Relaxed structures: Cr3CoS4Br4

A uniaxial stress strained a sheet of Cr3CoS4Br4 along a shortest lattice vector. Positive strain is tensile. The atoms and the rest of the lattice relaxed, so that the only stress is the imposed one.

A sheet of Cr3CoS4Br4, spin-polarized, relaxed in PBEsol (GPAW):
12
Lattice="0 -6.8904 0 4.5934 0 0 0 0 18.5783" pbc="T T F"
Br 2.297 -5.219 6.506
Br 2.297 -1.671 6.506
Cr 2.297 -3.445 8.209
Co 2.297 0 8.239
S 0 -3.445 8.693
S 0 0 8.672
S 2.297 -5.249 9.744
S 2.297 -1.641 9.744
Cr 0 -5.186 10.268
Cr 0 -1.704 10.268
Br 0 -3.445 12.046
Br 0 0 12.073

A sheet of Cr3CoS4Br4, spin-polarized, relaxed in PBE (SIESTA):
12
Lattice="0 -6.9949 0 4.6694 0 0 0 0 18.5783" pbc="T T F"
Br 2.335 -5.295 6.468
Br 2.335 -1.7 6.468
Cr 2.335 -3.497 8.199
Co 2.335 0 8.229
S 0 -3.497 8.681
S 0 0 8.668
S 2.335 -5.322 9.758
S 2.335 -1.673 9.758
Cr 0 -5.263 10.277
Cr 0 -1.732 10.277
Br 0 -3.497 12.079
Br 0 0 12.103

A sheet of Cr3CoS4Br4, -1.2% uniaxial strain along a shortest lattice vector, spin-polarized, relaxed in PBEsol (GPAW):
12
Lattice="0 -6.9005 0 4.5383 0 0 0 0 18.5783" pbc="T T F"
Br 2.269 -5.227 6.497
Br 2.269 -1.674 6.497
Cr 2.269 -3.45 8.198
Co 2.269 0 8.231
S 0 -3.45 8.702
S 0 0 8.68
S 2.269 -5.258 9.734
S 2.269 -1.643 9.734
Cr 0 -5.194 10.278
Cr 0 -1.706 10.278
Br 0 -3.45 12.054
Br 0 0 12.082

A sheet of Cr3CoS4Br4, -1.2% uniaxial strain along a shortest lattice vector, spin-polarized, relaxed in PBE (SIESTA):
12
Lattice="0 -7.0056 0 4.6132 0 0 0 0 18.5783" pbc="T T F"
Br 2.307 -5.302 6.459
Br 2.307 -1.703 6.459
Cr 2.307 -3.503 8.187
Co 2.307 0 8.222
S 0 -3.503 8.691
S 0 0 8.676
S 2.307 -5.331 9.748
S 2.307 -1.675 9.748
Cr 0 -5.271 10.287
Cr 0 -1.735 10.287
Br 0 -3.503 12.088
Br 0 0 12.112

A sheet of Cr3CoS4Br4, +1.2% uniaxial strain along a shortest lattice vector, spin-polarized, relaxed in PBEsol (GPAW):
12
Lattice="0 -6.8812 0 4.6485 0 0 0 0 18.5783" pbc="T T F"
Br 2.324 -5.213 6.514
Br 2.324 -1.668 6.514
Cr 2.324 -3.441 8.219
Co 2.324 0 8.246
S 0 -3.441 8.684
S 0 0 8.666
S 2.324 -5.242 9.753
S 2.324 -1.64 9.753
Cr 0 -5.179 10.258
Cr 0 -1.702 10.258
Br 0 -3.441 12.037
Br 0 0 12.064

A sheet of Cr3CoS4Br4, +1.2% uniaxial strain along a shortest lattice vector, spin-polarized, relaxed in PBE (SIESTA):
12
Lattice="0 -6.9848 0 4.7252 0 0 0 0 18.5783" pbc="T T F"
Br 2.363 -5.287 6.476
Br 2.363 -1.698 6.476
Cr 2.363 -3.492 8.21
Co 2.363 0 8.235
S 0 -3.492 8.673
S 0 0 8.662
S 2.363 -5.314 9.765
S 2.363 -1.671 9.765
Cr 0 -5.255 10.268
Cr 0 -1.73 10.268
Br 0 -3.492 12.071
Br 0 0 12.095

A sheet of Cr3CoS4Br4, +2.4% uniaxial strain along a shortest lattice vector, spin-polarized, relaxed in PBEsol (GPAW):
12
Lattice="0 -6.8726 0 4.7036 0 0 0 0 18.5783" pbc="T T F"
Br 2.352 -5.206 6.523
Br 2.352 -1.666 6.523
Cr 2.352 -3.436 8.229
Co 2.352 0 8.252
S 0 -3.436 8.676
S 0 0 8.659
S 2.352 -5.235 9.76
S 2.352 -1.638 9.76
Cr 0 -5.172 10.249
Cr 0 -1.7 10.249
Br 0 -3.436 12.029
Br 0 0 12.056

A sheet of Cr3CoS4Br4, +2.4% uniaxial strain along a shortest lattice vector, spin-polarized, relaxed in PBE (SIESTA):
12
Lattice="0 -6.9756 0 4.7812 0 0 0 0 18.5783" pbc="T T F"
Br 2.391 -5.28 6.484
Br 2.391 -1.695 6.484
Cr 2.391 -3.488 8.22
Co 2.391 0 8.242
S 0 -3.488 8.665
S 0 0 8.655
S 2.391 -5.307 9.773
S 2.391 -1.669 9.773
Cr 0 -5.248 10.259
Cr 0 -1.728 10.259
Br 0 -3.488 12.063
Br 0 0 12.087

A sheet of Cr3CoS4Br4, +2.4% uniaxial strain along a shortest lattice vector, other dimensions held, spin-polarized, relaxed in PBEsol (GPAW):
12
Lattice="0 -6.8906 0 4.7036 0 0 0 0 18.5783" pbc="T T F"
Br 2.352 -5.221 6.527
Br 2.352 -1.67 6.527
Cr 2.352 -3.445 8.231
Co 2.352 0 8.253
S 0 -3.445 8.677
S 0 0 8.661
S 2.352 -5.249 9.759
S 2.352 -1.642 9.759
Cr 0 -5.186 10.247
Cr 0 -1.705 10.247
Br 0 -3.445 12.025
Br 0 0 12.052

A sheet of Cr3CoS4Br4, +2.4% uniaxial strain along a shortest lattice vector, other dimensions held, spin-polarized, relaxed in PBE (SIESTA):
12
Lattice="0 -6.9948 0 4.7812 0 0 0 0 18.5783" pbc="T T F"
Br 2.391 -5.295 6.489
Br 2.391 -1.699 6.489
Cr 2.391 -3.497 8.221
Co 2.391 0 8.243
S 0 -3.497 8.667
S 0 0 8.657
S 2.391 -5.322 9.771
S 2.391 -1.673 9.771
Cr 0 -5.262 10.258
Cr 0 -1.732 10.258
Br 0 -3.497 12.059
Br 0 0 12.083
